Relaxed structures: Ca2Ni3CuGa4

One point defect at a time was put into Ca2Ni3CuGa4: Ni vacancy (4-fold site); Ni vacancy (5-fold site); Cu-on-Ni antisite (5-fold site). The perfect cell has 30 atoms. Its lattice was held, and the atoms relaxed.

Ca2Ni3CuGa4 (P-4m2), relaxed in r2SCAN:
{"group": "P-4m2", "cell": {"a": 4.188, "c": 9.523}, "sites": [["Ca", "2g", 0, 0.5, 0.7541], ["Cu", "1b", 0.5, 0.5, 0], ["Ga", "1c", 0.5, 0.5, 0.5], ["Ga", "1d", 0, 0, 0.5], ["Ga", "2g", 0, 0.5, 0.1247], ["Ni", "1a", 0, 0, 0], ["Ni", "2g", 0, 0.5, 0.3734]]}

Ca2Ni3CuGa4 (P-4m2), relaxed in PBEsol:
{"group": "P-4m2", "cell": {"a": 4.119, "c": 9.666}, "sites": [["Ca", "2g", 0, 0.5, 0.7532], ["Cu", "1b", 0.5, 0.5, 0], ["Ga", "1c", 0.5, 0.5, 0.5], ["Ga", "1d", 0, 0, 0.5], ["Ga", "2g", 0, 0.5, 0.1268], ["Ni", "1a", 0, 0, 0], ["Ni", "2g", 0, 0.5, 0.3711]]}

Ca2Ni3CuGa4 (P-4m2), relaxed in r2SCAN+rVV10:
{"group": "P-4m2", "cell": {"a": 4.161, "c": 9.527}, "sites": [["Ca", "2g", 0, 0.5, 0.7538], ["Cu", "1b", 0.5, 0.5, 0], ["Ga", "1c", 0.5, 0.5, 0.5], ["Ga", "1d", 0, 0, 0.5], ["Ga", "2g", 0, 0.5, 0.1252], ["Ni", "1a", 0, 0, 0], ["Ni", "2g", 0, 0.5, 0.3727]]}

A neutral Ni vacancy (4-fold site) in Ca2Ni3CuGa4 (P-4m2), 30-atom cell, relaxed in r2SCAN:
{"group": "C222", "cell": {"a": 5.922, "b": 17.767, "c": 9.523}, "sites": [["Ca", "4k", 0.25, 0.25, 0.7427], ["Ca", "8l", 0.2491, 0.4188, 0.2404], ["Cu", "2b", 0, 0.5, 0], ["Cu", "4g", 0, 0.1782, 0], ["Ga", "2c", 0, 0.5, 0.5], ["Ga", "2d", 0, 0, 0.5], ["Ga", "4h", 0, 0.1592, 0.5], ["Ga", "4h", 0, 0.3421, 0.5], ["Ga", "4k", 0.25, 0.25, 0.1448], ["Ga", "8l", 0.2408, 0.0857, 0.8899], ["Ni", "4g", 0, 0.3271, 0], ["Ni", "4k", 0.25, 0.25, 0.3932], ["Ni", "8l", 0.2471, 0.0794, 0.6397]]}

A neutral Ni vacancy (4-fold site) in Ca2Ni3CuGa4 (P-4m2), 30-atom cell, relaxed in PBEsol:
{"group": "C222", "cell": {"a": 5.826, "b": 17.477, "c": 9.666}, "sites": [["Ca", "4k", 0.25, 0.25, 0.7406], ["Ca", "8l", 0.2443, 0.4183, 0.2413], ["Cu", "2b", 0, 0.5, 0], ["Cu", "4g", 0, 0.1813, 0], ["Ga", "2c", 0, 0.5, 0.5], ["Ga", "2d", 0, 0, 0.5], ["Ga", "4h", 0, 0.1582, 0.5], ["Ga", "4h", 0, 0.343, 0.5], ["Ga", "4k", 0.25, 0.25, 0.1485], ["Ga", "8l", 0.2305, 0.0843, 0.8919], ["Ni", "4g", 0, 0.3289, 0], ["Ni", "4k", 0.25, 0.25, 0.3926], ["Ni", "8l", 0.2462, 0.0786, 0.6439]]}

A neutral Ni vacancy (4-fold site) in Ca2Ni3CuGa4 (P-4m2), 30-atom cell, relaxed in r2SCAN+rVV10:
{"group": "C222", "cell": {"a": 5.885, "b": 17.655, "c": 9.527}, "sites": [["Ca", "4k", 0.25, 0.25, 0.7422], ["Ca", "8l", 0.2477, 0.4186, 0.2407], ["Cu", "2b", 0, 0.5, 0], ["Cu", "4g", 0, 0.1791, 0], ["Ga", "2c", 0, 0.5, 0.5], ["Ga", "2d", 0, 0, 0.5], ["Ga", "4h", 0, 0.1587, 0.5], ["Ga", "4h", 0, 0.3425, 0.5], ["Ga", "4k", 0.25, 0.25, 0.1459], ["Ga", "8l", 0.2374, 0.0852, 0.8909], ["Ni", "4g", 0, 0.3277, 0], ["Ni", "4k", 0.25, 0.25, 0.3934], ["Ni", "8l", 0.2468, 0.0791, 0.6412]]}

A neutral Ni vacancy (5-fold site) in Ca2Ni3CuGa4 (P-4m2), 30-atom cell, relaxed in r2SCAN:
29
Lattice="4.1878 4.1878 0 -8.3755 4.1878 0 0 0 9.5226" pbc="T T T"
Cu -2.183 2.016 0.012
Ni 4.117 4.118 0.014
Ni 0.071 4.257 0.014
Cu -6.193 6.36 0.012
Ga -6.306 4.208 1.141
Ga -2.069 4.167 1.141
Ga 2.094 4.188 1.349
Ca -4.209 2.111 2.348
Ca 0 2.094 2.314
Ca -4.167 6.265 2.348
Ni -6.27 4.179 3.523
Ni -2.106 4.197 3.523
Ni 2.094 4.188 3.739
Ga 0.057 0.092 4.738
Ga 2.003 2.038 4.736
Ga -2.003 2.149 4.736
Ga -0.057 4.095 4.738
Ga -4.188 4.188 4.788
Ga -2.094 6.282 4.79
Ni 0.079 6.203 5.878
Ni -4.267 6.36 5.878
Ca -6.279 4.191 7.201
Ca -2.097 4.185 7.201
Ca 2.094 4.188 7.156
Ga -4.204 2.108 8.24
Ga -4.172 6.267 8.24
Ga 0 2.094 8.556
Ni -4.188 4.188 9.479
Cu -2.094 6.282 9.486

A neutral Ni vacancy (5-fold site) in Ca2Ni3CuGa4 (P-4m2), 30-atom cell, relaxed in PBEsol:
29
Lattice="4.1195 4.1195 0 -8.2389 4.1195 0 0 0 9.6665" pbc="T T T"
Cu -2.229 2.136 0.006
Ni -0.078 4.268 0.006
Cu -6.01 6.103 0.006
Ni -4.041 8.091 0.006
Ga 2.06 4.119 1.151
Ga -6.138 4.079 1.291
Ga -2.101 4.16 1.291
Ca 0 2.06 2.316
Ca -4.124 6.196 2.434
Ca 0.005 6.162 2.434
Ni 2.06 4.119 3.555
Ni -6.197 4.137 3.651
Ni -2.042 4.102 3.651
Ga -0.027 0.123 4.821
Ga -1.941 2.034 4.818
Ga 1.941 2.086 4.818
Ga 0.027 3.996 4.821
Ga -4.119 4.119 4.876
Ga -2.06 6.179 4.878
Ni 0.09 6.088 5.96
Ni -4.209 6.27 5.96
Ca -6.215 4.15 7.26
Ca -2.024 4.089 7.26
Ca 2.06 4.119 7.354
Ga -4.177 2.114 8.291
Ga -4.062 6.125 8.291
Ga 0 2.06 8.772
Ni -4.119 4.119 9.633
Cu -2.06 6.179 9.637

A neutral Ni vacancy (5-fold site) in Ca2Ni3CuGa4 (P-4m2), 30-atom cell, relaxed in r2SCAN+rVV10:
29
Lattice="4.1613 4.1613 0 -8.3227 4.1613 0 0 0 9.5268" pbc="T T T"
Cu -2.168 2.014 0.01
Ni 0.06 4.231 0.011
Cu -6.154 6.309 0.01
Ni -4.221 8.253 0.011
Ga -2.062 4.146 1.154
Ga -6.261 4.177 1.154
Ga 2.081 4.161 1.339
Ca 0 2.081 2.308
Ca -4.176 2.091 2.36
Ca -4.146 6.232 2.36
Ni -6.23 4.152 3.526
Ni -2.092 4.171 3.526
Ni 2.081 4.161 3.722
Ga 0.052 0.105 4.748
Ga 1.977 2.03 4.746
Ga -1.977 2.131 4.746
Ga -0.052 4.056 4.748
Ga -4.161 4.161 4.796
Ga -2.081 6.242 4.797
Ni 0.083 6.159 5.881
Ni -4.245 6.325 5.881
Ca -6.241 4.165 7.199
Ca -2.082 4.158 7.199
Ca 2.081 4.161 7.162
Ga -4.179 2.097 8.235
Ga -4.144 6.226 8.235
Ga 0 2.081 8.538
Ni -4.161 4.161 9.484
Cu -2.081 6.242 9.49

A neutral Cu-on-Ni antisite (5-fold site) in Ca2Ni3CuGa4 (P-4m2), 30-atom cell, relaxed in r2SCAN:
30
Lattice="4.1878 4.1878 0 -8.3755 4.1878 0 0 0 9.5226" pbc="T T T"
Cu -2.225 2.208 0.006
Ni -0.108 4.31 0.013
Cu -6.15 6.168 0.006
Ni -4.08 8.253 0.013
Ga 2.094 4.188 1.025
Ga -6.234 4.139 1.275
Ga -2.141 4.236 1.275
Ca 0 2.094 2.292
Ca -4.197 6.301 2.371
Ca 0.009 6.262 2.371
Ni 2.094 4.188 3.403
Ni -6.314 4.223 3.629
Ni -2.061 4.153 3.629
Ga -0.075 0.038 4.733
Ga -2.057 2.02 4.733
Ga 2.057 2.167 4.733
Ga 0.075 4.149 4.733
Ga -4.188 4.188 4.756
Ga -2.094 6.282 4.756
Ni -4.214 6.307 5.892
Ni 0.026 6.256 5.892
Cu 0 2.094 6.143
Ca -6.306 4.202 7.144
Ca -2.07 4.173 7.144
Ca 2.094 4.188 7.251
Ga -4.234 2.136 8.24
Ga -4.141 6.239 8.24
Ga 0 2.094 8.586
Ni -4.188 4.188 9.516
Cu -2.094 6.282 9.517

A neutral Cu-on-Ni antisite (5-fold site) in Ca2Ni3CuGa4 (P-4m2), 30-atom cell, relaxed in PBEsol:
30
Lattice="4.1195 4.1195 0 -8.2389 4.1195 0 0 0 9.6665" pbc="T T T"
Cu -2.227 2.213 0.005
Ni -0.147 4.279 0.012
Cu -6.012 6.026 0.005
Ni -3.972 8.079 0.012
Ga 2.06 4.119 1
Ga -6.109 4.052 1.345
Ga -2.13 4.187 1.345
Ca 0 2.06 2.299
Ca 0.022 6.143 2.432
Ca -4.141 6.215 2.432
Ni 2.06 4.119 3.392
Ni -2.015 4.077 3.685
Ni -6.224 4.162 3.685
Ga -0.092 0.061 4.808
Ga -2.001 1.971 4.805
Ga 2.001 2.148 4.805
Ga -4.119 4.119 4.828
Ga 0.092 4.059 4.808
Ga -2.06 6.179 4.832
Ni 0.041 6.14 5.98
Ni -4.16 6.218 5.98
Cu 0 2.06 6.298
Ca -6.213 4.142 7.23
Ca -2.026 4.097 7.23
Ca 2.06 4.119 7.382
Ga -4.186 2.123 8.315
Ga -4.053 6.116 8.315
Ga 0 2.06 8.744
Ni -4.119 4.119 9.661
Cu -2.06 6.179 9.663

A neutral Cu-on-Ni antisite (5-fold site) in Ca2Ni3CuGa4 (P-4m2), 30-atom cell, relaxed in r2SCAN+rVV10:
30
Lattice="4.1613 4.1613 0 -8.3227 4.1613 0 0 0 9.5268" pbc="T T T"
Cu -2.22 2.206 0.006
Ni -0.119 4.292 0.013
Cu -6.103 6.117 0.006
Ni -4.043 8.192 0.013
Ga 2.081 4.161 1.011
Ga -6.188 4.108 1.29
Ga -2.134 4.215 1.29
Ca 0 2.081 2.286
Ca 0.012 6.219 2.38
Ca -4.173 6.265 2.38
Ni 2.081 4.161 3.382
Ni -2.044 4.124 3.634
Ni -6.279 4.199 3.634
Ga -0.082 0.045 4.737
Ga -2.036 2.001 4.735
Ga 2.036 2.161 4.735
Ga 0.082 4.116 4.737
Ga -4.161 4.161 4.759
Ga -2.081 6.242 4.761
Ni 0.031 6.213 5.894
Ni -4.192 6.271 5.894
Cu 0 2.081 6.162
Ca -2.054 4.145 7.14
Ca -6.269 4.178 7.14
Ca 2.081 4.161 7.259
Ga -4.213 2.128 8.231
Ga -4.11 6.195 8.231
Ga 0 2.081 8.595
Ni -4.161 4.161 9.521
Cu -2.081 6.242 9.523
